Relaxed structures: Fe4Co3

Hydrostatic pressure was applied to Fe4Co3. The atoms and the lattice relaxed at each pressure.

Fe4Co3 (R3), at 2.5 GPa, spin-polarized, relaxed in PBE (VASP):
{"group": "R3", "cell": {"a": 6.673, "c": 6.15}, "sites": [["Co", "9b", 0.1415, 0.4318, 0.8577], ["Fe", "3a", 0, 0, 0.8628], ["Fe", "9b", 0.0505, 0.8097, 0.5214]]}

Fe4Co3 (R3), at 5 GPa, spin-polarized, relaxed in PBE (VASP):
{"group": "R3", "cell": {"a": 6.643, "c": 6.13}, "sites": [["Co", "9b", 0.1415, 0.4316, 0.8576], ["Fe", "3a", 0, 0, 0.8627], ["Fe", "9b", 0.0503, 0.8096, 0.5215]]}
